Crystal record: Zn6Te5S (P31m)

This crystal was built from ZnS (P63mc) by replacing 83.3% of the S by Te in an ordered pattern.

The geometry is from r2SCAN (VASP, 520 eV cutoff) under symmetry constraints. Single-point runs followed with the hybrid HSE06@PBE (GPAW). Values from PBEsol (VASP) follow a separate relaxation.

Computing times, on virtual CPUs of a shared Intel Xeon server
Method | k-points | One run
r2SCAN (VASP) | 4×4×4 | not given
r2SCAN (GPAW) | 4×4×4 | 4.2 min on 8 CPUs
PBEsol (VASP) | 4×4×4 | not given
mBJ (VASP) | 4×4×4 | not given
HSE06@PBE (GPAW) | 2×2×2 | 91 s on 4 CPUs
One run is the wall time to compute the 12-atom cell from scratch, at fixed geometry with those k-points, plus any analysis of its bands, orbitals and charges, which differs between methods.

Spin-orbit coupling is left out of the properties listed below, though the crystal holds Te. The formation energy's elemental references include the S8 molecule.

data_Zn6Te5S
_symmetry_space_group_name_H-M 'P31m'
_symmetry_Int_Tables_number 157
_cell_length_a 7.323
_cell_length_b 7.323
_cell_length_c 6.954
_cell_angle_alpha 90
_cell_angle_beta 90
_cell_angle_gamma 120
loop_
_atom_site_label
_atom_site_fract_x
_atom_site_fract_y
_atom_site_fract_z
Te1 0 0.6762 0.3734
Te2 0.3333 0.6667 0.8744
S1 0 0 0.8772
Zn1 0 0.6941 0.992
Zn2 0.3333 0.6667 0.4948
Zn3 0 0 0.5382

Property | r2SCAN | HSE06@PBE | PBEsol
Band gap (eV) | 1.60 | 1.92 | 1.06
Formation energy (eV/atom) | −0.611 | n/a | −0.446
Volume per atom (Å³) | 26.91 | n/a | 26.33
Harmonic-mean electron mass (m_e) | 0.146 | n/a | 0.111
Harmonic-mean hole mass (m_e) | 0.29 | n/a | 0.24

In r2SCAN the gap is direct; the valence edge is mainly Te p; the conduction edge is mainly Zn s and Te s.

At 0 K, the machine-learned potential MACE-MPA-0 finds no imaginary vibration at the zone centre.